Tetragonal HfMo2Si2 from first principles

This crystal was built from HfNi2Si2 (I4/mmm) by replacing Ni by Mo.

PBE: plane-wave DFT (VASP), gave the structure
PET-OMat-S: machine-learned potential, relaxed for itself

Computing times, on virtual CPUs of a shared server
Method | k-points | One run
PBE (VASP) | 11×11×11 | 78 s on 1 CPU
r2SCAN (VASP) | 11×11×11 | 4.1 min on 2 CPUs
PET-OMat-S | n/a | under 1 s on 1 CPU
One run is the wall time to compute the 5-atom cell from scratch, at fixed geometry with those k-points, plus any analysis of its bands, orbitals and charges, which differs between methods.

A machine-learned potential finds that this structure, once disturbed, distorts and gains at least 61 meV per atom. The plasma energy is the unscreened one, from the bands' slopes on the Fermi surface, which was sampled on a fine grid of its own, and not on the k-mesh. It is not the plasmon's energy, which is shifted by transitions between bands. Among metals that have been measured, Drude fits to optical data mostly come within 10% of such values for simple and noble metals. They are up to about 40% lower for transition metals and their compounds, and lower still for strongly correlated ones. The mean over directions is a root mean square. Spin-orbit coupling can matter with Hf: in tests on metals with 5d elements, it lowered the plasma energy by 5% typically and 17% at most. The product ρλ of resistivity and mean free path follows from the Fermi surface alone, which was sampled on a fine grid of its own, and not on the k-mesh. It assumes one mean free path λ for all electrons, and gives neither ρ nor λ by itself. The smaller it is, the less resistivity a thin film's or wire's surfaces add. As a guide to real films it is rough: among metals that have been measured, fits to resistivity against thickness match it for some, and are larger for most, at times tenfold. The mean over directions is a harmonic one. Spin-orbit coupling can matter with Hf: in tests on W and Pt, it raised ρλ by 10 to 25%.

Property | Method and value
Formation energy (eV/atom) | PBE gives −0.302, PET-OMat-S gives −0.318
Volume per atom (Å³) | PBE gives 16.43, PET-OMat-S gives 16.37
Drude plasma energy (mean over directions), in eV | PBE gives 5.36
Resistivity times mean free path, ρλ (mean over directions), in 10⁻¹⁶ Ω m² | PBE gives 8.02

It has no band gap in PBE, and the states at the Fermi level are mainly Mo d.

At 0 K, PBE finds it unstable, with imaginary vibration at the zone centre (down to 127i cm⁻¹).

The crystal is tetragonal (I4/mmm). Its primitive cell in fractional coordinates:
a, b, c = 3.858, 3.858, 6.157 Å; α, β, γ = 108.26°, 108.26°, 90°
Si 0.6028 0.6028 0.2057
Si 0.3972 0.3972 0.7943
Mo 0.75 0.25 0.5
Mo 0.25 0.75 0.5
Hf 0 0 0